Crystal record: K2LaO6I (Fm-3m)

The starting structure is a calculated one from the Alexandria database (agm004935782).

We optimised the atoms and lattice with plane-wave r2SCAN in our DFT code, keeping the symmetry. For comparison we relaxed it with PBEsol (our DFT code), the machine-learned potential SevenNet-0 and the hybrid HSE06 (our DFT code).

Computing times, on virtual CPUs of a shared AMD EPYC server
Method | k-points | One run
r2SCAN (our DFT code) | 5×5×5 | 20 s on 1 CPU
r2SCAN (VASP) | 5×5×5 | not given
PBEsol (our DFT code) | 5×5×5 | 12 s on 1 CPU
r2SCAN+D3(BJ) (VASP) | 5×5×5 | not given
r2SCAN0 (VASP) | 3×3×3 | not given
HSE06 (our DFT code) | 2×2×2 | 26 s on 1 CPU
HSE06 (VASP) | 3×3×3 | not given
SevenNet-0 | n/a | under 1 s on 1 CPU
One run is the wall time to compute the 10-atom cell from scratch, at fixed geometry with those k-points, plus any analysis of its bands, orbitals and charges, which differs between methods. Semilocal runs correct the energies, forces and stresses of HSE06 (our DFT code) for a coarse k-mesh, and a single run's time leaves them out.

The formation energy's elemental references include the I2 molecule.

{"space_group": "Fm-3m (No. 225)", "abc_angstrom": [8.495, 8.495, 8.495], "angles": [90, 90, 90], "sites": [["O", "24e", 0, 0, 0.2783], ["K", "8c", 0.25, 0.25, 0.25], ["I", "4b", 0, 0, 0.5], ["La", "4a", 0, 0, 0]]}

La has 6 O at 2.36 Å; I has 6 O at 1.88 Å.

Property | Method and value
Formation energy (eV/atom) | r2SCAN gives −1.882, PBEsol gives −1.797, SevenNet-0 gives −1.760, HSE06 gives −1.709
Bulk modulus (GPa) | PBEsol gives 113, SevenNet-0 gives 102
Shear modulus (GPa) | PBEsol gives 57, SevenNet-0 gives 46

At 0 K, PBEsol finds no imaginary vibration at the zone centre.